Relaxed structures: CsRbNa2S2

In CsRbNa2S2, every Na atom was replaced by Li or K. Each began in the structure of CsRbNa2S2, and the atoms and the lattice relaxed within its symmetry.

CsRbNa2S2 (P4mm), relaxed in r2SCAN (VASP):
{"group": "P4mm", "cell": {"a": 4.757, "c": 7.724}, "sites": [["Cs", "1a", 0, 0, 0.9976], ["Na", "2c", 0, 0.5, 0.6447], ["Rb", "1b", 0.5, 0.5, 0.2988], ["S", "1a", 0, 0, 0.447], ["S", "1b", 0.5, 0.5, 0.8397]]}

CsRbNa2S2 (P4mm), relaxed in SG4 (VASP):
{"group": "P4mm", "cell": {"a": 4.717, "c": 7.711}, "sites": [["Cs", "1a", 0, 0, 0.9979], ["Na", "2c", 0, 0.5, 0.6444], ["Rb", "1b", 0.5, 0.5, 0.2982], ["S", "1a", 0, 0, 0.4427], ["S", "1b", 0.5, 0.5, 0.845]]}

CsRbNa2S2 (P4mm), relaxed in LDA (ABINIT):
{"group": "P4mm", "cell": {"a": 4.605, "c": 7.563}, "sites": [["Cs", "1a", 0, 0, 0.0001], ["Na", "2c", 0, 0.5, 0.6444], ["Rb", "1b", 0.5, 0.5, 0.2953], ["S", "1a", 0, 0, 0.4422], ["S", "1b", 0.5, 0.5, 0.8462]]}

CsRbNa2S2 (P4mm), relaxed in r2SCAN+D3(BJ) (GPAW):
{"group": "P4mm", "cell": {"a": 4.711, "c": 7.69}, "sites": [["Cs", "1a", 0, 0, 0.9997], ["Na", "2c", 0, 0.5, 0.6442], ["Rb", "1b", 0.5, 0.5, 0.297], ["S", "1a", 0, 0, 0.4453], ["S", "1b", 0.5, 0.5, 0.8422]]}

CsRbLi2S2 (P4mm), relaxed in PBEsol (GPAW):
{"group": "P4mm", "cell": {"a": 4.4, "c": 7.521}, "sites": [["Cs", "1a", 0, 0, 0.9923], ["Li", "2c", 0, 0.5, 0.6423], ["Rb", "1b", 0.5, 0.5, 0.317], ["S", "1a", 0, 0, 0.4704], ["S", "1b", 0.5, 0.5, 0.8084]]}

CsRbLi2S2 (P4mm), relaxed in SG4 (VASP):
{"group": "P4mm", "cell": {"a": 4.389, "c": 7.541}, "sites": [["Cs", "1a", 0, 0, 0.9899], ["Li", "2c", 0, 0.5, 0.6422], ["Rb", "1b", 0.5, 0.5, 0.32], ["S", "1a", 0, 0, 0.4729], ["S", "1b", 0.5, 0.5, 0.8054]]}

CsRbLi2S2 (P4mm), relaxed in LDA (ABINIT):
{"group": "P4mm", "cell": {"a": 4.304, "c": 7.353}, "sites": [["Cs", "1a", 0, 0, 0.9963], ["Li", "2c", 0, 0.5, 0.6423], ["Rb", "1b", 0.5, 0.5, 0.3116], ["S", "1a", 0, 0, 0.4715], ["S", "1b", 0.5, 0.5, 0.8087]]}

CsRbLi2S2 (P4mm), relaxed in r2SCAN+D3(BJ) (GPAW):
{"group": "P4mm", "cell": {"a": 4.405, "c": 7.524}, "sites": [["Cs", "1a", 0, 0, 0.9968], ["Li", "2c", 0, 0.5, 0.6423], ["Rb", "1b", 0.5, 0.5, 0.3126], ["S", "1a", 0, 0, 0.4712], ["S", "1b", 0.5, 0.5, 0.8074]]}

CsRbK2S2 (P4mm), relaxed in PBEsol (GPAW):
{"group": "P4mm", "cell": {"a": 4.983, "c": 8.11}, "sites": [["Cs", "1a", 0, 0, 0.009], ["K", "2c", 0, 0.5, 0.646], ["Rb", "1b", 0.5, 0.5, 0.2775], ["S", "1a", 0, 0, 0.4176], ["S", "1b", 0.5, 0.5, 0.8765]]}

CsRbK2S2 (P4mm), relaxed in r2SCAN+D3(BJ) (GPAW):
{"group": "P4mm", "cell": {"a": 4.992, "c": 8.139}, "sites": [["Cs", "1a", 0, 0, 0.007], ["K", "2c", 0, 0.5, 0.6461], ["Rb", "1b", 0.5, 0.5, 0.2795], ["S", "1a", 0, 0, 0.418], ["S", "1b", 0.5, 0.5, 0.8759]]}
